Trigonal Pb7S5Se2 from first principles

The starting structure is that of PbS (Fm-3m), with 2/7 of the S replaced by Se in one ordered arrangement.

Structure relaxed by r2SCAN in the program VASP. Also run on that structure: the hybrid HSE06 (VASP). Relaxed separately: PBEsol (VASP) and the machine-learned potential SevenNet-l3i5.

Computing times, on virtual CPUs of a shared AMD EPYC server
Method | k-points | One run
r2SCAN (VASP) | 7×7×7 | 3.6 min on 16 CPUs
PBEsol (VASP) | 7×7×7 | 3.8 min on 8 CPUs
SCAN+rVV10 (VASP) | 7×7×7 | 4.9 min on 12 CPUs
MS2 (VASP) | 7×7×7 | 26 min on 2 CPUs
HSE06 (VASP) | 4×4×4 | 47 min on 16 CPUs
SevenNet-l3i5 | n/a | under 1 s on 1 CPU
One run is the wall time to compute the 14-atom cell from scratch, at fixed geometry with those k-points, plus any analysis of its bands, orbitals and charges, which differs between methods.

Spin-orbit coupling is left out of the properties listed below, though the crystal holds Pb. The formation energy's elemental references include the S8 molecule.

The crystal is trigonal (R-3m). Its primitive cell in extended XYZ format, in Å:
14
Lattice="2.1328 3.6942 0 -2.1328 3.6942 0 0 -2.4628 24.3762" pbc="T T T"
S 0 0 5.362
S 0 4.926 8.774
S 0 2.463 12.188
S 0 0 15.602
S 0 4.926 19.014
Se 0 2.463 22.547
Se 0 2.463 1.829
Pb 0 0 20.714
Pb 0 0 0
Pb 0 4.926 3.662
Pb 0 2.463 7.069
Pb 0 0 10.482
Pb 0 4.926 13.895
Pb 0 2.463 17.307

At 0 K, SevenNet-l3i5 finds no imaginary vibration in a supercell of 56 atoms.

Method | Band gap (eV) | Formation energy (eV/atom) | Volume per atom (Å³) | Bulk modulus (GPa)
r2SCAN | 0.66 | −0.675 | 27.44 | n/a
HSE06 | 0.83 | n/a | n/a | n/a
PBEsol | 0.18 | −0.547 | 26.44 | n/a
SevenNet-l3i5 | n/a | −0.549 | 27.94 | 51

In r2SCAN the gap is direct; the valence edge is mainly Pb s, S p and Se p; the conduction edge is mainly Pb p.